Relaxed structures: SnO

The crystal structure of SnO was changed from Cmce (form 1) to Cmc21 or Cmce (form 2). The composition was held, and the atoms and the lattice relaxed within each structure's symmetry.

SnO (Cmce), started as Cmce (form 1), unstable to distortion according to a learned potential, relaxed in PBE+D3(BJ) (Quantum ESPRESSO):
{"group": "Cmce", "cell": {"a": 4.59, "b": 5.125, "c": 11.829}, "sites": [["O", "8f", 0, 0.2258, 0.9358], ["Sn", "8f", 0, 0.1866, 0.1179]]}
